Relaxed structures: HfSeTe

In a sheet of HfSeTe, a fraction x of the Hf atoms was replaced by Zr. Every composition used one cell of 12 atoms with 4 of these sites, and the atoms and the in-plane lattice relaxed.

A sheet of HfSeTe, relaxed in PBE (GPAW):
12
Lattice="7.7191 0 0 -3.8595 6.6849 0 0 0 16.3792" pbc="T T F"
Te 0 0 6.51
Te 3.86 0 6.51
Te -1.93 3.342 6.51
Te 1.93 3.342 6.51
Hf 0 2.228 8.376
Hf 3.86 2.228 8.376
Hf -1.93 5.571 8.376
Hf 1.93 5.571 8.376
Se 1.93 1.114 9.864
Se 5.789 1.114 9.864
Se 0 4.457 9.864
Se 3.86 4.457 9.864

A sheet of Hf3ZrSe4Te4, relaxed in PBE (GPAW):
12
Lattice="7.7269 0 0 -3.8634 6.6917 0 0 0 16.3715" pbc="T T F"
Te 3.863 0 6.503
Te 1.935 3.348 6.504
Te 5.791 3.348 6.504
Te 3.863 6.687 6.504
Zr 0 2.231 8.39
Hf 3.863 2.228 8.372
Hf -1.929 5.578 8.372
Hf 1.929 5.578 8.372
Se 3.863 4.461 9.846
Se 1.954 1.103 9.868
Se 5.773 1.103 9.868
Se 0 4.487 9.868

A sheet of HfZrSe2Te2, relaxed in PBE (GPAW):
12
Lattice="7.7357 0.0044 0 -3.8641 6.6928 0 0 0 16.3745" pbc="T T F"
Te 3.869 0.003 6.5
Te 1.937 3.349 6.5
Te 5.798 3.347 6.502
Te 3.866 6.694 6.502
Zr 0.003 2.233 8.39
Hf 3.867 2.232 8.37
Zr -1.929 5.579 8.39
Hf 1.935 5.579 8.37
Se 1.96 1.131 9.877
Se 5.783 1.108 9.856
Se 0.028 4.478 9.877
Se 3.85 4.454 9.856

A sheet of HfZr3Se4Te4, relaxed in PBE (GPAW):
12
Lattice="7.7375 0 0 -3.8687 6.7009 0 0 0 16.3776" pbc="T T F"
Te -1.934 3.35 6.499
Te 1.934 3.354 6.497
Te 0.003 6.699 6.497
Te 3.865 6.699 6.497
Zr 0.002 2.233 8.389
Zr 3.867 2.233 8.389
Zr -1.934 5.586 8.389
Hf 1.934 5.584 8.369
Se 1.934 1.117 9.885
Se 5.803 1.092 9.867
Se 0.022 4.48 9.867
Se 3.847 4.48 9.867

A sheet of ZrSeTe, relaxed in PBE (GPAW):
12
Lattice="7.7426 0 0 -3.8713 6.7053 0 0 0 16.3806" pbc="T T F"
Te 0 0 6.495
Te 3.871 0 6.495
Te -1.936 3.353 6.495
Te 1.936 3.353 6.495
Zr 0 2.235 8.387
Zr 3.871 2.235 8.387
Zr -1.936 5.588 8.387
Zr 1.936 5.588 8.387
Se 1.936 1.118 9.876
Se 5.807 1.118 9.876
Se 0 4.47 9.876
Se 3.871 4.47 9.876
